Relaxed structures: Ti2Cu3Al

Films of Ti2Cu3Al with (10-10) faces were cut to different thicknesses. Each has the bulk's composition, and bare surfaces. Indices refer to the conventional cell of the ordered crystal (P63/mmc). The in-plane lattice was held at the bulk's, and all atoms relaxed.

Ti2Cu3Al (P63/mmc), spin-polarized, relaxed in PBEsol:
{"group": "P6_3/mmc", "cell": {"a": 4.92, "c": 7.814}, "sites": [["Al", "2a", 0, 0, 0], ["Cu", "6h", 0.1714, 0.3429, 0.75], ["Ti", "4f", "1/3", "2/3", 0.0628]]}

The (10-10) surface of Ti2Cu3Al (P63/mmc), 4.3 Å film, spin-polarized, relaxed in r2SCAN:
12
Lattice="4.9447 0 0 0 7.8792 0 0 0 15.9217" pbc="T T F"
Cu 2.472 1.97 6.462
Ti 0 0.571 6.75
Ti 0 3.369 6.75
Cu 1.19 5.909 7.237
Cu 3.754 5.909 7.237
Al 2.472 0 7.961
Al 2.472 3.94 7.961
Cu 1.19 1.97 8.685
Cu 3.754 1.97 8.685
Ti 0 4.51 9.172
Ti 0 7.309 9.172
Cu 2.472 5.909 9.46

The (10-10) surface of Ti2Cu3Al (P63/mmc), 4.3 Å film, spin-polarized, relaxed in PBEsol:
12
Lattice="4.9198 0 0 0 7.8143 0 0 0 15.9217" pbc="T T F"
Cu 2.46 1.954 6.479
Ti 0 0.552 6.794
Ti 0 3.355 6.794
Cu 1.185 5.861 7.226
Cu 3.734 5.861 7.226
Al 2.46 0 7.961
Al 2.46 3.907 7.961
Cu 1.185 1.954 8.695
Cu 3.734 1.954 8.695
Ti 0 4.459 9.128
Ti 0 7.262 9.128
Cu 2.46 5.861 9.443

The (10-10) surface of Ti2Cu3Al (P63/mmc), 8.5 Å film, spin-polarized, relaxed in r2SCAN:
24
Lattice="4.9447 0 0 0 7.8792 0 0 0 20.1826" pbc="T T F"
Cu 2.472 1.97 6.515
Ti 0 0.578 6.716
Ti 0 3.361 6.716
Cu 1.173 5.909 7.273
Cu 3.772 5.909 7.273
Al 2.472 -0.001 7.933
Al 2.472 3.94 7.933
Cu 1.218 1.97 8.728
Cu 3.727 1.97 8.728
Ti 0 4.418 9.332
Ti 0 7.4 9.332
Cu 2.472 5.909 9.417
Cu 0 1.97 10.766
Ti 2.472 0.479 10.851
Ti 2.472 3.461 10.851
Cu 1.254 5.909 11.455
Cu 3.69 5.909 11.455
Al 0 0.001 12.249
Al 0 3.939 12.249
Cu 1.299 1.97 12.91
Cu 3.646 1.97 12.91
Ti 2.472 4.518 13.466
Ti 2.472 7.301 13.466
Cu 0 5.909 13.667

The (10-10) surface of Ti2Cu3Al (P63/mmc), 8.5 Å film, spin-polarized, relaxed in PBEsol:
24
Lattice="4.9198 0 0 0 7.8143 0 0 0 20.1826" pbc="T T F"
Cu 2.46 1.954 6.514
Ti 0 0.578 6.73
Ti 0 3.329 6.73
Cu 1.166 5.861 7.277
Cu 3.754 5.861 7.277
Al 2.46 3.909 7.953
Al 2.46 7.812 7.953
Cu 1.208 1.954 8.728
Cu 3.712 1.954 8.728
Ti 0 4.373 9.334
Ti 0 7.348 9.334
Cu 2.46 5.861 9.423
Ti 2.46 0.466 10.849
Cu 0 1.954 10.76
Ti 2.46 3.441 10.849
Cu 1.252 5.861 11.454
Cu 3.668 5.861 11.454
Al 0 0.002 12.23
Al 0 3.905 12.23
Cu 1.294 1.954 12.906
Cu 3.626 1.954 12.906
Ti 2.46 4.485 13.453
Ti 2.46 7.236 13.453
Cu 0 5.861 13.668

The (10-10) surface of Ti2Cu3Al (P63/mmc), 12.8 Å film, spin-polarized, relaxed in r2SCAN:
36
Lattice="4.9447 0 0 0 7.8792 0 0 0 24.4434" pbc="T T F"
Cu 2.472 1.97 6.503
Ti 0 0.578 6.705
Ti 0 3.362 6.705
Cu 1.174 5.909 7.264
Cu 3.771 5.909 7.264
Al 2.472 3.94 7.917
Al 2.472 7.878 7.917
Cu 1.214 1.97 8.718
Cu 3.731 1.97 8.718
Ti 0 4.418 9.324
Ti 0 7.401 9.324
Cu 2.472 5.909 9.422
Ti 2.472 0.502 10.805
Cu 0 1.97 10.782
Ti 2.472 3.438 10.805
Cu 1.265 5.909 11.48
Cu 3.679 5.909 11.48
Al 0 0 12.222
Al 0 3.94 12.222
Cu 1.265 1.97 12.964
Cu 3.679 1.97 12.964
Ti 2.472 4.441 13.638
Ti 2.472 7.378 13.638
Cu 0 5.909 13.662
Cu 2.472 1.97 15.021
Ti 0 0.478 15.119
Ti 0 3.461 15.119
Cu 1.214 5.909 15.726
Cu 3.731 5.909 15.726
Al 2.472 0.001 16.526
Al 2.472 3.939 16.526
Cu 1.174 1.97 17.179
Cu 3.771 1.97 17.179
Ti 0 4.518 17.738
Ti 0 7.301 17.738
Cu 2.472 5.909 17.941

The (10-10) surface of Ti2Cu3Al (P63/mmc), 12.8 Å film, spin-polarized, relaxed in PBEsol:
36
Lattice="4.9198 0 0 0 7.8143 0 0 0 24.4434" pbc="T T F"
Cu 2.46 1.954 6.514
Ti 0 0.58 6.728
Ti 0 3.327 6.728
Cu 1.167 5.861 7.277
Cu 3.753 5.861 7.277
Al 2.46 3.909 7.948
Al 2.46 7.812 7.948
Cu 1.205 1.954 8.73
Cu 3.715 1.954 8.73
Ti 0 4.375 9.33
Ti 0 7.346 9.33
Cu 2.46 5.861 9.438
Ti 2.46 0.489 10.808
Cu 0 1.954 10.78
Ti 2.46 3.418 10.808
Cu 1.262 5.861 11.486
Cu 3.658 5.861 11.486
Al 0 0 12.222
Al 0 3.907 12.222
Cu 1.262 1.954 12.957
Cu 3.658 1.954 12.957
Ti 2.46 4.396 13.635
Ti 2.46 7.325 13.635
Cu 0 5.861 13.664
Cu 2.46 1.954 15.005
Ti 0 0.468 15.114
Ti 0 3.439 15.114
Cu 1.205 5.861 15.713
Cu 3.715 5.861 15.713
Al 2.46 0.002 16.496
Al 2.46 3.905 16.496
Cu 1.167 1.954 17.166
Cu 3.753 1.954 17.166
Ti 0 4.487 17.715
Ti 0 7.234 17.715
Cu 2.46 5.861 17.93
